Relaxed structures: ZrRuRhZn

In ZrRuRhZn, every Rh atom was replaced by Cu, Pt or Au. Each began in the structure of ZrRuRhZn, and the atoms and the lattice relaxed within its symmetry.

ZrRuRhZn (Pmmm), relaxed in PBEsol (our DFT code):
{"group": "Pmmm", "cell": {"a": 3.35, "b": 4.204, "c": 4.234}, "sites": [["Rh", "1d", 0.5, 0, 0.5], ["Ru", "1f", 0.5, 0.5, 0], ["Zn", "1g", 0, 0.5, 0.5], ["Zr", "1a", 0, 0, 0]]}

ZrRuRhZn (Pmmm), relaxed in rev-vdW-DF2 (VASP):
{"group": "Pmmm", "cell": {"a": 3.368, "b": 4.244, "c": 4.269}, "sites": [["Rh", "1d", 0.5, 0, 0.5], ["Ru", "1f", 0.5, 0.5, 0], ["Zn", "1g", 0, 0.5, 0.5], ["Zr", "1a", 0, 0, 0]]}

ZrRuRhZn (Pmmm), relaxed in SG4 (VASP):
{"group": "Pmmm", "cell": {"a": 3.349, "b": 4.212, "c": 4.238}, "sites": [["Rh", "1d", 0.5, 0, 0.5], ["Ru", "1f", 0.5, 0.5, 0], ["Zn", "1g", 0, 0.5, 0.5], ["Zr", "1a", 0, 0, 0]]}

ZrRuRhZn (Pmmm), relaxed in r2SCAN+rVV10 (our DFT code):
{"group": "Pmmm", "cell": {"a": 3.34, "b": 4.234, "c": 4.253}, "sites": [["Rh", "1d", 0.5, 0, 0.5], ["Ru", "1f", 0.5, 0.5, 0], ["Zn", "1g", 0, 0.5, 0.5], ["Zr", "1a", 0, 0, 0]]}

ZrRuRhZn (Pmmm), relaxed in HSE06 (our DFT code):
{"group": "Pmmm", "cell": {"a": 3.304, "b": 4.263, "c": 4.296}, "sites": [["Rh", "1d", 0.5, 0, 0.5], ["Ru", "1f", 0.5, 0.5, 0], ["Zn", "1g", 0, 0.5, 0.5], ["Zr", "1a", 0, 0, 0]]}

ZrRuRhZn (Pmmm), relaxed in HISS (our DFT code):
{"group": "Pmmm", "cell": {"a": 3.29, "b": 4.261, "c": 4.283}, "sites": [["Rh", "1d", 0.5, 0, 0.5], ["Ru", "1f", 0.5, 0.5, 0], ["Zn", "1g", 0, 0.5, 0.5], ["Zr", "1a", 0, 0, 0]]}

ZrRuCuZn (Pmmm), relaxed in PBEsol (our DFT code):
{"group": "Pmmm", "cell": {"a": 3.615, "b": 3.853, "c": 4.235}, "sites": [["Cu", "1d", 0.5, 0, 0.5], ["Ru", "1f", 0.5, 0.5, 0], ["Zn", "1g", 0, 0.5, 0.5], ["Zr", "1a", 0, 0, 0]]}

ZrRuCuZn (Pmmm), relaxed in SG4 (VASP):
{"group": "Pmmm", "cell": {"a": 3.617, "b": 3.861, "c": 4.238}, "sites": [["Cu", "1d", 0.5, 0, 0.5], ["Ru", "1f", 0.5, 0.5, 0], ["Zn", "1g", 0, 0.5, 0.5], ["Zr", "1a", 0, 0, 0]]}

ZrRuCuZn (Pmmm), relaxed in r2SCAN+rVV10 (our DFT code):
{"group": "Pmmm", "cell": {"a": 3.622, "b": 3.864, "c": 4.254}, "sites": [["Cu", "1d", 0.5, 0, 0.5], ["Ru", "1f", 0.5, 0.5, 0], ["Zn", "1g", 0, 0.5, 0.5], ["Zr", "1a", 0, 0, 0]]}

ZrRuCuZn (Pmmm), relaxed in HSE06 (our DFT code):
{"group": "Pmmm", "cell": {"a": 3.586, "b": 3.853, "c": 4.388}, "sites": [["Cu", "1d", 0.5, 0, 0.5], ["Ru", "1f", 0.5, 0.5, 0], ["Zn", "1g", 0, 0.5, 0.5], ["Zr", "1a", 0, 0, 0]]}

ZrRuCuZn (Pmmm), relaxed in HISS (our DFT code):
{"group": "Pmmm", "cell": {"a": 3.569, "b": 3.858, "c": 4.37}, "sites": [["Cu", "1d", 0.5, 0, 0.5], ["Ru", "1f", 0.5, 0.5, 0], ["Zn", "1g", 0, 0.5, 0.5], ["Zr", "1a", 0, 0, 0]]}

ZrRuCuZn (Pmmm), relaxed in rev-vdW-DF2 (CP2K):
{"group": "Pmmm", "cell": {"a": 3.666, "b": 3.905, "c": 4.285}, "sites": [["Cu", "1d", 0.5, 0, 0.5], ["Ru", "1f", 0.5, 0.5, 0], ["Zn", "1g", 0, 0.5, 0.5], ["Zr", "1a", 0, 0, 0]]}

ZrRuPtZn (Pmmm), relaxed in PBEsol (our DFT code):
{"group": "Pmmm", "cell": {"a": 3.528, "b": 4.045, "c": 4.289}, "sites": [["Pt", "1d", 0.5, 0, 0.5], ["Ru", "1f", 0.5, 0.5, 0], ["Zn", "1g", 0, 0.5, 0.5], ["Zr", "1a", 0, 0, 0]]}

ZrRuPtZn (Pmmm), relaxed in SG4 (VASP):
{"group": "Pmmm", "cell": {"a": 3.527, "b": 4.055, "c": 4.285}, "sites": [["Pt", "1d", 0.5, 0, 0.5], ["Ru", "1f", 0.5, 0.5, 0], ["Zn", "1g", 0, 0.5, 0.5], ["Zr", "1a", 0, 0, 0]]}

ZrRuPtZn (Pmmm), relaxed in r2SCAN+rVV10 (our DFT code):
{"group": "Pmmm", "cell": {"a": 3.516, "b": 4.076, "c": 4.311}, "sites": [["Pt", "1d", 0.5, 0, 0.5], ["Ru", "1f", 0.5, 0.5, 0], ["Zn", "1g", 0, 0.5, 0.5], ["Zr", "1a", 0, 0, 0]]}

ZrRuPtZn (Pmmm), relaxed in HSE06 (our DFT code):
{"group": "Pmmm", "cell": {"a": 3.493, "b": 4.1, "c": 4.342}, "sites": [["Pt", "1d", 0.5, 0, 0.5], ["Ru", "1f", 0.5, 0.5, 0], ["Zn", "1g", 0, 0.5, 0.5], ["Zr", "1a", 0, 0, 0]]}

ZrRuPtZn (Pmmm), relaxed in HISS (our DFT code):
{"group": "Pmmm", "cell": {"a": 3.433, "b": 4.164, "c": 4.323}, "sites": [["Pt", "1d", 0.5, 0, 0.5], ["Ru", "1f", 0.5, 0.5, 0], ["Zn", "1g", 0, 0.5, 0.5], ["Zr", "1a", 0, 0, 0]]}

ZrRuPtZn (Pmmm), relaxed in rev-vdW-DF2 (CP2K):
{"group": "Pmmm", "cell": {"a": 3.569, "b": 4.096, "c": 4.337}, "sites": [["Pt", "1d", 0.5, 0, 0.5], ["Ru", "1f", 0.5, 0.5, 0], ["Zn", "1g", 0, 0.5, 0.5], ["Zr", "1a", 0, 0, 0]]}

ZrRuAuZn (Pmmm), relaxed in PBEsol (our DFT code):
{"group": "Pmmm", "cell": {"a": 3.732, "b": 3.913, "c": 4.368}, "sites": [["Au", "1d", 0.5, 0, 0.5], ["Ru", "1f", 0.5, 0.5, 0], ["Zn", "1g", 0, 0.5, 0.5], ["Zr", "1a", 0, 0, 0]]}

ZrRuAuZn (Pmmm), relaxed in rev-vdW-DF2 (VASP):
{"group": "Pmmm", "cell": {"a": 3.756, "b": 3.949, "c": 4.405}, "sites": [["Au", "1d", 0.5, 0, 0.5], ["Ru", "1f", 0.5, 0.5, 0], ["Zn", "1g", 0, 0.5, 0.5], ["Zr", "1a", 0, 0, 0]]}

ZrRuAuZn (Pmmm), relaxed in SG4 (VASP):
{"group": "Pmmm", "cell": {"a": 3.732, "b": 3.927, "c": 4.353}, "sites": [["Au", "1d", 0.5, 0, 0.5], ["Ru", "1f", 0.5, 0.5, 0], ["Zn", "1g", 0, 0.5, 0.5], ["Zr", "1a", 0, 0, 0]]}

ZrRuAuZn (Pmmm), relaxed in r2SCAN+rVV10 (our DFT code):
{"group": "Pmmm", "cell": {"a": 3.717, "b": 3.945, "c": 4.393}, "sites": [["Au", "1d", 0.5, 0, 0.5], ["Ru", "1f", 0.5, 0.5, 0], ["Zn", "1g", 0, 0.5, 0.5], ["Zr", "1a", 0, 0, 0]]}

ZrRuAuZn (Pmmm), relaxed in HSE06 (our DFT code):
{"group": "Pmmm", "cell": {"a": 3.696, "b": 3.983, "c": 4.416}, "sites": [["Au", "1d", 0.5, 0, 0.5], ["Ru", "1f", 0.5, 0.5, 0], ["Zn", "1g", 0, 0.5, 0.5], ["Zr", "1a", 0, 0, 0]]}

ZrRuAuZn (Pmmm), relaxed in HISS (our DFT code):
{"group": "Pmmm", "cell": {"a": 3.675, "b": 3.993, "c": 4.395}, "sites": [["Au", "1d", 0.5, 0, 0.5], ["Ru", "1f", 0.5, 0.5, 0], ["Zn", "1g", 0, 0.5, 0.5], ["Zr", "1a", 0, 0, 0]]}

ZrRuAuZn (Pmmm), held on the lattice of ZrRuRhZn, relaxed in r2SCAN (our DFT code):
{"group": "Pmmm", "cell": {"a": 3.348, "b": 4.251, "c": 4.27}, "sites": [["Au", "1d", 0.5, 0, 0.5], ["Ru", "1f", 0.5, 0.5, 0], ["Zn", "1g", 0, 0.5, 0.5], ["Zr", "1a", 0, 0, 0]]}

ZrRuAuZn (Pmmm), held on the lattice of ZrRuRhZn, relaxed in PBEsol (our DFT code):
{"group": "Pmmm", "cell": {"a": 3.35, "b": 4.204, "c": 4.234}, "sites": [["Au", "1d", 0.5, 0, 0.5], ["Ru", "1f", 0.5, 0.5, 0], ["Zn", "1g", 0, 0.5, 0.5], ["Zr", "1a", 0, 0, 0]]}

ZrRuAuZn (Pmmm), held on the lattice of ZrRuRhZn, relaxed in SG4 (VASP):
{"group": "Pmmm", "cell": {"a": 3.349, "b": 4.212, "c": 4.238}, "sites": [["Au", "1d", 0.5, 0, 0.5], ["Ru", "1f", 0.5, 0.5, 0], ["Zn", "1g", 0, 0.5, 0.5], ["Zr", "1a", 0, 0, 0]]}

ZrRuAuZn (Pmmm), held on the lattice of ZrRuRhZn, relaxed in r2SCAN+rVV10 (our DFT code):
{"group": "Pmmm", "cell": {"a": 3.34, "b": 4.234, "c": 4.253}, "sites": [["Au", "1d", 0.5, 0, 0.5], ["Ru", "1f", 0.5, 0.5, 0], ["Zn", "1g", 0, 0.5, 0.5], ["Zr", "1a", 0, 0, 0]]}

ZrRuAuZn (Pmmm), held on the lattice of ZrRuRhZn, relaxed in HSE06 (our DFT code):
{"group": "Pmmm", "cell": {"a": 3.304, "b": 4.263, "c": 4.296}, "sites": [["Au", "1d", 0.5, 0, 0.5], ["Ru", "1f", 0.5, 0.5, 0], ["Zn", "1g", 0, 0.5, 0.5], ["Zr", "1a", 0, 0, 0]]}

ZrRuAuZn (Pmmm), held on the lattice of ZrRuRhZn, relaxed in HISS (our DFT code):
{"group": "Pmmm", "cell": {"a": 3.291, "b": 4.261, "c": 4.283}, "sites": [["Au", "1d", 0.5, 0, 0.5], ["Ru", "1f", 0.5, 0.5, 0], ["Zn", "1g", 0, 0.5, 0.5], ["Zr", "1a", 0, 0, 0]]}

ZrRuAuZn (Pmmm), held on the lattice of ZrRuRhZn, relaxed in rev-vdW-DF2 (CP2K):
{"group": "Pmmm", "cell": {"a": 3.398, "b": 4.244, "c": 4.287}, "sites": [["Au", "1d", 0.5, 0, 0.5], ["Ru", "1f", 0.5, 0.5, 0], ["Zn", "1g", 0, 0.5, 0.5], ["Zr", "1a", 0, 0, 0]]}
